Mo2Zn (P-3m1)

The starting structure is a calculated one from the Alexandria database (agm003158288).

We optimised the atoms and lattice with plane-wave r2SCAN in our DFT code, keeping the symmetry. We then ran the hybrid HSE06 (our DFT code) on the result. For comparison we relaxed it with PBEsol (our DFT code) and the machine-learned potential PET-MAD-S 1.6.

Computing times, on virtual CPUs of a shared AMD EPYC server
Method | k-points | One run
r2SCAN (our DFT code) | 10×10×15 | 37 s on 1 CPU
r2SCAN (VASP) | 10×10×15 | not given
PBEsol (our DFT code) | 10×10×15 | 28 s on 1 CPU
MS1 (VASP) | 10×10×15 | not given
r2SCAN+D3(BJ) (our DFT code) | 10×10×15 | 20 s on 1 CPU
HSE06 (our DFT code) | 10×10×14 | 30 s on 6 CPUs
PET-MAD-S 1.6 | n/a | under 1 s on 1 CPU
PBEsol+DMFT (w2dynamics) | 12×8×8 | not given
One run is the wall time to compute the 3-atom cell from scratch, at fixed geometry with those k-points, plus any analysis of its bands, orbitals and charges, which differs between methods. DMFT's k-points and times are for primitive cells, which can have fewer atoms, and one run covers its bands and all the iterations of its loop.

The Fermi velocity is from interpolated bands, which at times puts it 10 to 20% too low. HSE06 tends to make a metal's bands too wide and its moments too large, so a GGA is often nearer to measurement. The density of states is a broadened average over interpolated bands, and can be 20% or more from the value at the Fermi level itself.

The crystal is trigonal (P-3m1). Its primitive cell in POSCAR format:
Mo2Zn
1.0
4.437 0 0
-2.2185 3.8425 0
0 0 2.6569
Zn Mo
1 2
Direct
0 0 0
0.3333 0.6667 0.3685
0.6667 0.3333 0.6315

Property | r2SCAN | HSE06 | PBEsol | PET-MAD-S 1.6
Formation energy (eV/atom) | 0.061 | n/a | 0.083 | 0.028
Volume per atom (Å³) | 15.10 | n/a | 14.80 | 15.05
Bulk modulus (GPa) | n/a | n/a | 219 | 206
Density of states at E_F (states/eV per atom) | 0.34 | 0.26 | 0.39 | n/a
Shear modulus (GPa) | n/a | n/a | 70 | 97
Debye temperature from elasticity (K) | n/a | n/a | 367 | 431
Highest phonon at Γ (cm⁻¹) | n/a | n/a | 229 | 234
Mean Fermi velocity (10⁵ m/s) | 6.0 | 7.0 | 5.7 | n/a

It has no band gap in r2SCAN, and the states at the Fermi level are mainly Mo d. It has none in HSE06 either. Dynamical mean-field theory (PBEsol+DMFT in w2dynamics; U = 3.2 eV and J = 0.53 eV on Mo d) describes the paramagnet at 600 K. Such results depend on U and J. The paramagnet is a Fermi liquid. It has a mass enhancement of 1.1 and no large unscreened d moment.

At 0 K, PBEsol finds no imaginary vibration at the zone centre. In r2SCAN it is unstable against its elements.